Relaxed structures: ZrTiS4

In ZrTiS4, every S atom was replaced by O or Se. Each began in the structure of ZrTiS4, and the atoms and the lattice relaxed within its symmetry.

ZrTiO4 (P-3m1), unstable to distortion according to a learned potential, relaxed in PBE+D3(BJ) (VASP):
{"group": "P-3m1", "cell": {"a": 3.14, "c": 9.07}, "sites": [["O", "2d", "1/3", "2/3", 0.387], ["O", "2d", "1/3", "2/3", 0.9008], ["Ti", "1a", 0, 0, 0], ["Zr", "1b", 0, 0, 0.5]]}

ZrTiSe4 (P-3m1), relaxed in PBE+D3(BJ) (VASP):
{"group": "P-3m1", "cell": {"a": 3.616, "c": 11.842}, "sites": [["Se", "2d", "1/3", "2/3", 0.3601], ["Se", "2d", "1/3", "2/3", 0.8735], ["Ti", "1a", 0, 0, 0], ["Zr", "1b", 0, 0, 0.5]]}

ZrTiSe4 (P-3m1), held on the lattice of ZrTiS4, relaxed in PBE+D3(BJ) (VASP):
{"group": "P-3m1", "cell": {"a": 3.511, "c": 11.208}, "sites": [["Se", "2d", "1/3", "2/3", 0.3505], ["Se", "2d", "1/3", "2/3", 0.8658], ["Ti", "1a", 0, 0, 0], ["Zr", "1b", 0, 0, 0.5]]}
